Relaxed structures: Hf2ZrCN2

One point defect at a time was put into Hf2ZrCN2: Hf-on-Zr antisite; Hf vacancy (next to 3 C and 3 N). The perfect cell has 24 atoms. Its lattice was held, and the atoms relaxed.

Hf2ZrCN2 (P3m1), relaxed in r2SCAN:
{"group": "P3m1", "cell": {"a": 3.248, "c": 7.945}, "sites": [["C", "1b", "1/3", "2/3", 0.8387], ["Hf", "1a", 0, 0, 0.9964], ["Hf", "1b", "1/3", "2/3", 0.3342], ["N", "1a", 0, 0, 0.4873], ["N", "1c", "2/3", "1/3", 0.1739], ["Zr", "1c", "2/3", "1/3", 0.6695]]}

Hf2ZrCN2 (P3m1), relaxed in PBE:
{"group": "P3m1", "cell": {"a": 3.259, "c": 7.966}, "sites": [["C", "1b", "1/3", "2/3", 0.8377], ["Hf", "1a", 0, 0, 0.9966], ["Hf", "1b", "1/3", "2/3", 0.3342], ["N", "1a", 0, 0, 0.489], ["N", "1c", "2/3", "1/3", 0.1732], ["Zr", "1c", "2/3", "1/3", 0.6693]]}

A neutral Hf-on-Zr antisite in Hf2ZrCN2 (P3m1), 24-atom cell, relaxed in r2SCAN:
{"group": "P3m1", "cell": {"a": 6.497, "c": 7.945}, "sites": [["C", "1b", "1/3", "2/3", 0.1613], ["C", "3d", 0.3312, 0.1656, 0.1631], ["Hf", "1a", 0, 0, 0.3291], ["Hf", "1b", "1/3", "2/3", 0.6653], ["Hf", "1c", "2/3", "1/3", 0.0044], ["Hf", "3d", 0.1669, 0.3338, 0.0035], ["Hf", "3d", 0.3336, 0.1668, 0.6662], ["N", "1a", 0, 0, 0.8262], ["N", "1c", "2/3", "1/3", 0.5126], ["N", "3d", 0.0002, 0.5001, 0.8262], ["N", "3d", 0.1646, 0.3292, 0.5107], ["Zr", "3d", 0.0003, 0.5001, 0.3307]]}

A neutral Hf-on-Zr antisite in Hf2ZrCN2 (P3m1), 24-atom cell, relaxed in PBE:
{"group": "P3m1", "cell": {"a": 6.518, "c": 7.966}, "sites": [["C", "1c", "2/3", "1/3", 0.1623], ["C", "3d", 0.1676, 0.3351, 0.1637], ["Hf", "1a", 0, 0, 0.0041], ["Hf", "1b", "1/3", "2/3", 0.3295], ["Hf", "1c", "2/3", "1/3", 0.6654], ["Hf", "3d", 0.1665, 0.333, 0.6662], ["Hf", "3d", 0.5002, 0.0004, 0.0032], ["N", "1a", 0, 0, 0.5109], ["N", "1b", "1/3", "2/3", 0.8269], ["N", "3d", 0.0036, 0.5018, 0.5094], ["N", "3d", 0.3336, 0.1668, 0.8269], ["Zr", "3d", 0.3335, 0.1667, 0.3308]]}

A neutral Hf vacancy (next to 3 C and 3 N) in Hf2ZrCN2 (P3m1), 24-atom cell, relaxed in r2SCAN:
{"group": "P3m1", "cell": {"a": 6.497, "c": 7.945}, "sites": [["C", "1c", "2/3", "1/3", 0.1605], ["C", "3d", 0.1726, 0.3451, 0.1694], ["Hf", "1c", "2/3", "1/3", 0.6607], ["Hf", "3d", 0.0016, 0.5008, 0.0051], ["Hf", "3d", 0.1628, 0.3256, 0.6774], ["N", "1a", 0, 0, 0.5139], ["N", "1b", "1/3", "2/3", 0.8288], ["N", "3d", 0.004, 0.502, 0.5119], ["N", "3d", 0.3484, 0.1742, 0.8141], ["Zr", "1b", "1/3", "2/3", 0.3351], ["Zr", "3d", 0.3265, 0.1633, 0.3212]]}

A neutral Hf vacancy (next to 3 C and 3 N) in Hf2ZrCN2 (P3m1), 24-atom cell, relaxed in PBE:
{"group": "P3m1", "cell": {"a": 6.518, "c": 7.966}, "sites": [["C", "1c", "2/3", "1/3", 0.1615], ["C", "3d", 0.172, 0.3441, 0.1695], ["Hf", "1c", "2/3", "1/3", 0.6605], ["Hf", "3d", 0.0014, 0.5007, 0.005], ["Hf", "3d", 0.1629, 0.3258, 0.677], ["N", "1a", 0, 0, 0.5124], ["N", "1b", "1/3", "2/3", 0.8295], ["N", "3d", 0.004, 0.502, 0.5107], ["N", "3d", 0.3478, 0.1739, 0.8151], ["Zr", "1b", "1/3", "2/3", 0.3351], ["Zr", "3d", 0.3267, 0.1634, 0.3218]]}
